Computed properties of InTl2GaSe4 (P2/m)

InTl2GaSe4 was modelled from ScTl2GaSe4 (P2/m; itself made from ScAgSe2 by substitution) by replacing Sc by In.

How was it computed?
The geometry is from PBEsol (VASP, 450 eV cutoff) under symmetry constraints. Values from the machine-learned potential PET-OMat-S follow a separate relaxation.

Computing times, on virtual CPUs of a shared server
Method | k-points | One run
PBEsol (VASP) | 5×10×6 | 3.1 min on 4 CPUs
PET-OMat-S | n/a | under 1 s on 1 CPU
One run is the wall time to compute the 8-atom cell from scratch, at fixed geometry with those k-points, plus any analysis of its bands, orbitals and charges, which differs between methods.

Where are the atoms?
The crystal is monoclinic (P2/m). Its primitive cell in extended XYZ format, in Å:
8
Lattice="7.51 0 0.0227 0 3.9226 0 0.0123 0 6.8098" pbc="T T T"
In 0 0 0
Ga 0.006 1.961 3.405
Se 1.493 1.961 1.223
Se 6.061 0 2.37
Se 1.462 0 4.463
Se 6.029 1.961 5.609
Tl 3.755 0 0.011
Tl 3.761 1.961 3.416

Ga has 6 Se at 2.64 to 2.66 Å.

What is known of its stability?
At 0 K, PET-OMat-S finds no imaginary vibration in a supercell of 32 atoms.

What does the calculation predict?
Formation energy (eV/atom): PBEsol gives −0.431, PET-OMat-S gives −0.457
Volume per atom (Å³): PBEsol gives 25.08, PET-OMat-S gives 26.87
Bulk modulus (GPa): PET-OMat-S gives 41

It has no band gap in PBEsol.